Magnetic moments of NaV2O4 (Pmmn)

The starting structure is Materials Project mp-783905.

VASP relaxed the atoms and the lattice in PBE+U, with PBE PAW potentials (O, Na_pv, V_pv), a 520 eV cutoff, Gaussian smearing of 0.05 eV, U = 3.25 eV on V d and 4×2×5 k-points along the computed cell's own vectors. r2SCAN was run once at that geometry, with no U, from the same starting spins. The spins are collinear and spin–orbit coupling is left out, so no moment has an orbital part. An atom's moment is the part within a sphere round it, so the atoms' moments needn't add up to the cell's. In a test, such moments on V to Ni lay typically 0.2 to 0.4 μB from measured ordered moments. In a test, a search of spin orders like the one below ended with antiparallel spins for three in four known antiferromagnets, and with parallel ones for seven in eight ferromagnets.

Computing times, on virtual CPUs of a shared Intel Xeon server
Method | k-points | Work | Runs | Total CPU time
PBE+U (VASP) | 4×2×5 | 1 cell of 28 atoms, relaxed | 4 | 13 h
r2SCAN (VASP) | 4×2×5 | 1 cell of 28 atoms, fixed geometry | 1 | 2.1 h
A total includes any relaxation, mostly from another method's geometry, and further runs for band edges, spin states, other properties or references, whose cells and meshes can differ.

The PBE+U formation energy is against the pure elements, each relaxed by the same method but with no U on V. It includes the fitted corrections of Wang et al. (2021) that the Materials Project uses: −0.687 eV for each O and −1.700 eV for each V. In a test on known compounds, such values lay typically 0.05 eV per atom from measured enthalpies, and over 0.18 in one case of ten. It doesn't show whether the crystal is stable against other compounds.

The crystal is orthorhombic, Pmmn (No. 59, origin choice 1), with a = 6.077 Å, b = 11.545 Å, c = 5.084 Å. These and the sites are of the conventional cell, and the computed one has 28 atoms.

Element | Site | Position | Spin moment in PBE+U (μB) | Spin moment in r2SCAN (μB)
O | 4e | 0, 0.1589, 0.3467 | −0.01 | −0.02
O | 4e | 0, 0.3360, 0.6700 | −0.01 | −0.03
O | 8g | 0.2451, 0.3416, 0.1828 | −0.03 | −0.03
Na | 2b | 1/2, 0, 0.0292 | 0.00 | 0.00
Na | 2a | 0, 0, 0.6322 | 0.00 | 0.00
V | 4e | 0, 0.2413, 0.0030 | 1.84 | 1.66
V | 4d | 1/4, 1/4, 1/2 | 1.09 | 1.27

Net spin moment of the 28-atom cell: PBE+U gives 12.00 μB, r2SCAN gives 12.00 μB
Formation energy: PBE+U gives −2.421 eV/atom
Volume: PBE+U gives 12.74 Å³ per atom

In PBE+U the state given has parallel spins, and a gap at the computed k-points. Its spins started with sizes of 3 μB on V. The crystal was first relaxed from a start with parallel spins, and two other patterns of signs were then tried at that geometry. The first state is the one given. The nearest other had antiparallel spins that cancel, and lay within 1 meV per atom of V of it, above or below. So small a difference leaves the true order open. The relaxation kept the symmetry of the atoms and their starting spins. Any distortions of under 0.02 Å were then averaged out.